Relaxed structures: In2CO

In In2CO, every In atom was replaced by Al, Ga or Tl. Each began in the structure of In2CO, and the atoms and the lattice relaxed within its symmetry.

In2CO (P3m1), relaxed in PBE (Quantum ESPRESSO):
{"group": "P3m1", "cell": {"a": 3.697, "c": 5.736}, "sites": [["C", "1a", 0, 0, 0.8899], ["In", "1a", 0, 0, 0.5081], ["In", "1c", "2/3", "1/3", 0.9754], ["O", "1c", "2/3", "1/3", 0.3766]]}

Tl2CO (P3m1), relaxed in PBE (Quantum ESPRESSO):
{"group": "P3m1", "cell": {"a": 3.834, "c": 6.04}, "sites": [["C", "1a", 0, 0, 0.8933], ["O", "1c", "2/3", "1/3", 0.3709], ["Tl", "1a", 0, 0, 0.512], ["Tl", "1c", "2/3", "1/3", 0.9738]]}

Tl2CO (P3m1), held on the lattice of In2CO, relaxed in PBE (Quantum ESPRESSO):
{"group": "P3m1", "cell": {"a": 3.697, "c": 5.736}, "sites": [["C", "1a", 0, 0, 0.8975], ["O", "1c", "2/3", "1/3", 0.3721], ["Tl", "1a", 0, 0, 0.5088], ["Tl", "1c", "2/3", "1/3", 0.9716]]}
